NaCaCO3F (P-6m2)

This crystal was modelled from KCaCO3F (P-6m2) by replacing K by Na.

We optimised the atoms and lattice with plane-wave HSE06 in VASP, keeping the symmetry. We then ran G0W0@r2SCAN (VASP) on the result. For comparison we relaxed it with r2SCAN (VASP).

Computing times, on virtual CPUs of a shared Intel Xeon server
Method | k-points | One run
HSE06 (VASP) | 5×5×5 | not given
r2SCAN (VASP) | 6×6×6 | not given
rSCAN (Quantum ESPRESSO) | 6×6×6 | 4.8 min on 2 CPUs
TASK (VASP) | 6×6×6 | not given
r2SCANh (VASP) | 3×3×3 | not given
G0W0@r2SCAN (VASP) | 3×3×3 | not given
evGW0@r2SCAN (VASP) | 3×3×3 | not given
RPA@r2SCAN (VASP) | n/a | not given
G0W0+BSE (VASP) | 6×6×6 | not given
One run is the wall time to compute the 7-atom cell from scratch, at fixed geometry with those k-points, plus any analysis of its bands, orbitals and charges, which differs between methods. Semilocal runs correct the energies, forces and stresses of HSE06 (VASP) for a coarse k-mesh, and a single run's time leaves them out. The time of a method with +BSE in its name includes its semilocal bands and screening, but not the run whose gap it borrows. The RPA's time for a cell covers about twenty starts of its program, on the primitive cell and several k-meshes, which count as one run.

A machine-learned potential finds that this structure, once disturbed, distorts and gains at least 20 meV per atom. The G0W0@r2SCAN gap is rough, as its basis and k-mesh aren't fully converged. The formation energy's elemental references include diamond-cubic C.

data_NaCaCO3F
_symmetry_space_group_name_H-M 'P-6m2'
_symmetry_Int_Tables_number 187
_cell_length_a 5.034
_cell_length_b 5.034
_cell_length_c 4.321
_cell_angle_alpha 90
_cell_angle_beta 90
_cell_angle_gamma 120
loop_
_atom_site_label
_atom_site_fract_x
_atom_site_fract_y
_atom_site_fract_z
C1 0.3333 0.6667 0.5
O1 0.0385 0.5193 0.5
F1 0 0 0
Na1 0.6667 0.3333 0
Ca1 0 0 0.5

Band gap (eV): HSE06 gives 5.64, G0W0@r2SCAN gives 6.89, r2SCAN gives 4.53
Formation energy (eV/atom): HSE06 gives −2.470, r2SCAN gives −2.566
Volume per atom (Å³): HSE06 gives 13.55, r2SCAN gives 13.34
Harmonic-mean electron mass (m_e): r2SCAN gives 0.654

In HSE06 the gap is nearly direct; the valence edge is mainly O p; the conduction edge is mainly Na s and O s. The self-consistent evGW0@r2SCAN in the program VASP gives a band gap of 7.14 eV. TASK in the program VASP disagrees on the harmonic-mean electron mass, giving 1.512 m_e. Excitons were added by the Bethe-Salpeter equation (G0W0+BSE, in VASP), on PBEsol bands moved rigidly to the gap of G0W0@r2SCAN. In tests, such excitons' binding energies lay up to 35% above those of published calculations. The ions are held still. In a polar crystal their screening weakens the real binding, at times severalfold if it is well under 1 eV. The equation's k-mesh and limited bands can put its refractive index 5% off, or 10% near the absorption edge. Too narrow a borrowed gap puts the excitons too low by as much, and an index too high. In G0W0+BSE, the lowest direct exciton's binding energy is 1.92 eV and the mean refractive index at 589 nm is 1.57. The binding energy counts from the smallest direct gap, and that exciton is dark or weak.

At 0 K, PBEsol in the program VASP finds it unstable, with imaginary vibration at the zone centre (down to 57i cm⁻¹). The RPA's numerical error is about 5 meV per atom in a crystal with a clear gap and 15 in one without, or at times three times that, so it doesn't resolve smaller differences. In RPA@r2SCAN (VASP), at the HSE06 geometry, this crystal's formation energy from the elements is −2.533 eV/atom.